Relaxed structures: TiPtSi

One point defect at a time was put into TiPtSi: Ti vacancy; Pt-on-Ti antisite; Ti-on-Pt antisite. The perfect cell has 24 atoms. Its lattice was held, and the atoms relaxed.

A neutral Ti vacancy in TiPtSi (Pnma), 24-atom cell, relaxed in PBE:
23
Lattice="-6.3735 3.8163 0 6.3735 3.8163 0 0 -3.8163 -7.3971" pbc="T T T"
Pt -2.239 -0.979 -6.935
Pt 4.134 -0.929 -6.935
Si 1.608 -0.94 -6.467
Si 1.608 2.849 -6.467
Ti -0.171 -2.862 -6.135
Ti -3.35 0.954 -5.011
Ti 3.028 0.954 -4.972
Si -1.46 -0.929 -4.669
Si -1.46 2.837 -4.669
Pt 0.982 -0.991 -4.162
Pt 0.982 2.899 -4.162
Pt -0.995 0.954 -3.215
Pt -0.975 4.77 -3.203
Si 1.506 0.954 -2.79
Si 1.534 4.77 -2.758
Ti 3.378 2.829 -2.426
Ti -2.995 2.895 -2.426
Ti 0.172 2.815 -1.283
Ti 0.172 6.726 -1.283
Si -1.685 0.954 -0.928
Si -1.62 4.77 -0.827
Pt -4.111 4.77 -0.495
Pt 2.132 4.77 -0.44

A neutral Pt-on-Ti antisite in TiPtSi (Pnma), 24-atom cell, relaxed in PBE:
24
Lattice="-6.3735 3.8163 0 6.3735 3.8163 0 0 -3.8163 -7.3971" pbc="T T T"
Pt -2.26 -0.982 -6.894
Pt 4.113 -0.926 -6.894
Si 1.617 -0.945 -6.461
Si 1.617 2.853 -6.461
Pt -0.124 0.954 -6.398
Ti -0.173 -2.862 -6.108
Ti -3.33 0.954 -5.01
Ti 3.013 0.954 -4.943
Si -1.504 -0.955 -4.61
Si -1.504 2.863 -4.61
Pt 0.967 -0.974 -4.163
Pt 0.967 2.882 -4.163
Pt -1.01 0.954 -3.181
Pt -0.947 4.77 -3.171
Si 1.511 0.954 -2.756
Si 1.538 4.77 -2.798
Ti 3.367 2.847 -2.41
Ti -3.006 2.877 -2.41
Ti 0.173 2.814 -1.273
Ti 0.173 6.727 -1.273
Si -1.65 0.954 -0.903
Si -1.676 4.77 -0.888
Pt -4.11 4.77 -0.474
Pt 2.236 4.77 -0.513

A neutral Ti-on-Pt antisite in TiPtSi (Pnma), 24-atom cell, relaxed in PBE:
24
Lattice="-6.3735 3.8163 0 6.3735 3.8163 0 0 -3.8163 -7.3971" pbc="T T T"
Ti 4.13 -0.954 -6.981
Pt -2.222 -0.954 -6.901
Si 1.666 2.862 -6.482
Si 1.602 -0.954 -6.444
Ti -0.207 -2.912 -6.09
Ti -0.207 1.004 -6.09
Ti 3.016 0.856 -4.973
Ti -3.357 1.052 -4.973
Si -1.547 -0.954 -4.617
Si -1.499 2.862 -4.633
Pt 0.924 -0.954 -4.147
Pt 1.022 2.862 -4.148
Pt -0.941 0.964 -3.242
Pt -0.941 4.76 -3.242
Si 1.545 0.945 -2.759
Si 1.545 4.78 -2.759
Ti -3.03 2.862 -2.404
Ti 3.415 2.862 -2.437
Ti 0.236 2.862 -1.315
Ti 0.068 6.678 -1.28
Si -1.654 1.008 -0.968
Si -1.654 4.716 -0.968
Pt -4.14 4.79 -0.455
Pt 2.233 4.751 -0.455
